Relaxed structures: Mg2SiO4

In Mg2SiO4, one O atom in 24 was replaced by N or Se. All runs used one cell of 42 atoms, in which the atoms and the lattice relaxed.

N substituting for O in Mg2SiO4 (I-42d), 1 in 24, spin-polarized, relaxed in HSE06:
42
Lattice="6.9774 0.01 0.0264 -0.01 -6.9825 0.0122 3.4475 -3.4696 -9.7908" pbc="T T T"
Si 3.435 -10.441 -9.77
O 4.801 -6.955 -9.064
O 9.048 -6.939 -9.082
Mg 8.11 -8.683 -8.972
Mg 5.75 -5.203 -8.942
O 4.812 -3.449 -8.887
O 9.058 -3.443 -8.852
Si 3.418 -6.952 -8.185
Mg 5.174 -9.204 -7.363
O 6.942 -8.286 -7.447
O 6.926 -5.574 -7.388
O 3.409 -8.306 -7.272
O 3.411 -5.601 -7.267
Mg 8.666 -4.617 -7.324
Si 6.942 -6.955 -6.501
N 5.576 -3.487 -5.808
O 8.321 -3.475 -5.756
Mg 2.287 -8.725 -5.711
Mg 4.573 -5.269 -5.72
O 5.575 -6.978 -5.599
O 8.293 -6.979 -5.577
Si 6.988 -3.487 -4.803
O 3.518 -2.16 -4.212
Mg 5.227 -8.152 -4.057
Mg 1.734 -5.839 -4.057
O 3.461 -4.877 -4.138
O 7.027 -4.836 -3.878
O 6.972 -2.117 -3.907
Si 3.486 -3.497 -3.259
O 2.128 -7.003 -2.521
O 4.845 -6.999 -2.505
Mg 5.784 -5.241 -2.409
O 4.846 -3.489 -2.35
Mg 1.172 -1.741 -2.407
O 2.141 -3.458 -2.333
Si 3.48 -6.984 -1.6
O 6.962 -5.605 -0.87
O 6.971 -1.346 -0.863
Mg 1.733 -4.66 -0.818
Mg 5.226 -2.294 -0.822
O 3.482 -5.608 -0.717
O 3.487 -1.35 -0.687

N substituting for O in Mg2SiO4 (I-42d), 1 in 24, spin-polarized, relaxed in PBEsol:
42
Lattice="6.9516 0.0056 0.0306 -0.0055 -6.9863 0.0083 3.4308 -3.479 -9.7128" pbc="T T T"
Si 3.423 -10.45 -9.687
O 4.812 -7.064 -8.969
O 8.977 -6.861 -8.991
Mg 8.178 -8.699 -8.896
Mg 5.612 -5.209 -8.87
O 8.986 -3.546 -8.8
O 4.824 -3.354 -8.835
Si 3.399 -6.965 -8.131
O 7.003 -8.334 -7.356
Mg 5.143 -9.121 -7.286
O 6.808 -5.567 -7.32
Mg 8.629 -4.729 -7.268
O 3.29 -8.346 -7.249
O 3.495 -5.581 -7.25
Si 6.914 -6.966 -6.455
Mg 2.163 -8.736 -5.67
Mg 4.652 -5.268 -5.687
O 8.305 -3.585 -5.687
N 5.526 -3.411 -5.733
O 5.523 -7.068 -5.583
O 8.292 -6.892 -5.561
Si 6.949 -3.504 -4.75
O 3.422 -2.143 -4.176
O 3.551 -4.916 -4.075
Mg 5.224 -8.256 -4.034
Mg 1.732 -5.753 -4.028
O 7.056 -2.093 -3.901
O 6.918 -4.872 -3.841
Si 3.482 -3.499 -3.239
O 4.867 -7.114 -2.457
O 2.096 -6.92 -2.481
Mg 5.653 -5.249 -2.377
O 4.867 -3.392 -2.362
Mg 1.265 -1.747 -2.376
O 2.115 -3.548 -2.333
Si 3.474 -6.995 -1.589
O 3.58 -5.583 -0.753
O 6.845 -5.584 -0.83
Mg 1.734 -4.764 -0.811
Mg 5.208 -2.194 -0.818
O 7.047 -1.379 -0.809
O 3.376 -1.381 -0.702

N substituting for O in Mg2SiO4 (I-42d), 1 in 24, spin-polarized, relaxed in r2SCAN:
42
Lattice="6.9556 0.0103 0.0273 -0.0103 -6.9699 0.0109 3.4352 -3.4648 -9.781" pbc="T T T"
Si 3.423 -10.422 -9.759
O 9.006 -6.895 -9.067
Mg 8.112 -8.667 -8.963
O 4.796 -6.98 -9.045
Mg 5.697 -5.194 -8.934
O 9.016 -3.469 -8.851
O 4.808 -3.406 -8.885
Si 3.403 -6.941 -8.18
Mg 5.154 -9.159 -7.352
O 6.952 -8.283 -7.429
O 6.872 -5.558 -7.377
O 3.359 -8.303 -7.276
O 3.431 -5.582 -7.273
Mg 8.635 -4.637 -7.319
Si 6.919 -6.943 -6.496
N 5.549 -3.453 -5.795
Mg 2.245 -8.712 -5.707
Mg 4.582 -5.257 -5.719
O 8.301 -3.504 -5.742
O 5.545 -6.993 -5.604
O 8.276 -6.933 -5.58
Si 6.961 -3.484 -4.795
O 3.477 -2.148 -4.206
Mg 5.213 -8.163 -4.057
Mg 1.729 -5.803 -4.054
O 3.485 -4.88 -4.123
O 6.976 -4.837 -3.873
O 6.985 -2.103 -3.912
Si 3.477 -3.489 -3.256
O 2.111 -6.96 -2.511
O 4.842 -7.025 -2.493
Mg 5.733 -5.233 -2.404
O 4.844 -3.447 -2.357
Mg 1.195 -1.739 -2.402
O 2.126 -3.481 -2.336
Si 3.47 -6.973 -1.599
O 6.906 -5.585 -0.859
Mg 1.728 -4.681 -0.817
Mg 5.211 -2.258 -0.823
O 6.986 -1.354 -0.846
O 3.508 -5.587 -0.731
O 3.442 -1.357 -0.692

Se substituting for O in Mg2SiO4 (I-42d), 1 in 24, relaxed in HSE06:
42
Lattice="7.0794 0.0492 0.0888 -0.0493 -7.0203 0.0559 3.3927 -3.4086 -9.8066" pbc="T T T"
O 9.107 -6.867 -9.134
O 4.784 -7.016 -8.987
O 4.785 -3.339 -9.042
Mg 8.182 -8.608 -8.936
Mg 5.772 -5.128 -8.857
O 9.12 -3.351 -8.814
Si 3.307 -6.906 -8.233
Mg 5.167 -8.828 -7.757
O 7.019 -8.202 -7.414
O 7.034 -5.566 -7.353
O 3.289 -8.236 -7.293
O 3.314 -5.573 -7.304
Mg 8.695 -4.487 -7.274
Si 7.011 -6.91 -6.415
Se 5.363 -3.329 -5.878
Mg 2.301 -8.736 -5.657
Mg 4.316 -5.514 -5.624
O 8.486 -3.403 -5.637
O 5.619 -6.964 -5.524
O 8.34 -6.961 -5.448
Si 7.204 -3.412 -4.633
Mg 5.221 -8.27 -3.99
O 3.337 -4.893 -4.042
O 3.329 -2.049 -3.996
Mg 1.656 -5.918 -3.942
O 7.129 -2.041 -3.762
O 7.135 -4.772 -3.745
Si 3.42 -3.486 -3.193
O 4.824 -7.003 -2.469
Mg 5.782 -5.234 -2.366
O 4.836 -3.475 -2.365
Mg 1.266 -1.716 -2.359
O 2.085 -6.936 -2.32
O 2.121 -3.485 -2.206
Si 3.503 -6.983 -1.493
O 6.949 -5.611 -0.813
Mg 1.692 -4.794 -0.848
Mg 5.285 -2.283 -0.834
O 7.033 -1.333 -0.833
O 3.537 -5.607 -0.606
O 3.554 -1.32 -0.632
Si 7.006 -6.977 0.096

Se substituting for O in Mg2SiO4 (I-42d), 1 in 24, relaxed in PBEsol:
42
Lattice="7.0299 0.0378 0.0913 -0.0372 -7.0595 0.0562 3.3708 -3.4327 -9.7736" pbc="T T T"
O 9.027 -6.856 -9.099
O 4.786 -7.106 -8.972
O 4.781 -3.308 -9.027
Mg 8.222 -8.674 -8.903
Mg 5.666 -5.163 -8.816
O 9.03 -3.455 -8.788
Si 3.301 -6.95 -8.224
Mg 5.168 -8.848 -7.729
O 7.053 -8.289 -7.356
O 3.227 -8.31 -7.309
O 3.381 -5.596 -7.309
O 6.942 -5.61 -7.321
Mg 8.645 -4.589 -7.242
Si 6.98 -6.964 -6.388
Se 5.288 -3.325 -5.861
Mg 2.236 -8.794 -5.65
Mg 4.347 -5.564 -5.601
O 8.451 -3.508 -5.594
O 5.581 -7.069 -5.5
O 8.33 -6.959 -5.433
Si 7.138 -3.459 -4.611
Mg 5.189 -8.364 -3.956
O 3.4 -4.948 -3.996
O 3.238 -2.039 -3.96
Mg 1.653 -5.891 -3.926
O 7.121 -2.048 -3.782
O 7.024 -4.83 -3.729
Si 3.401 -3.501 -3.183
O 4.817 -7.106 -2.435
O 4.83 -3.424 -2.367
Mg 1.33 -1.72 -2.373
O 2.047 -6.899 -2.285
Mg 5.661 -5.26 -2.337
O 2.076 -3.56 -2.222
Si 3.482 -7.025 -1.471
Mg 1.682 -4.886 -0.858
O 6.828 -5.627 -0.767
Mg 5.251 -2.23 -0.83
O 7.053 -1.359 -0.821
O 3.588 -5.62 -0.62
O 3.458 -1.351 -0.641
Si 6.969 -7.028 0.099
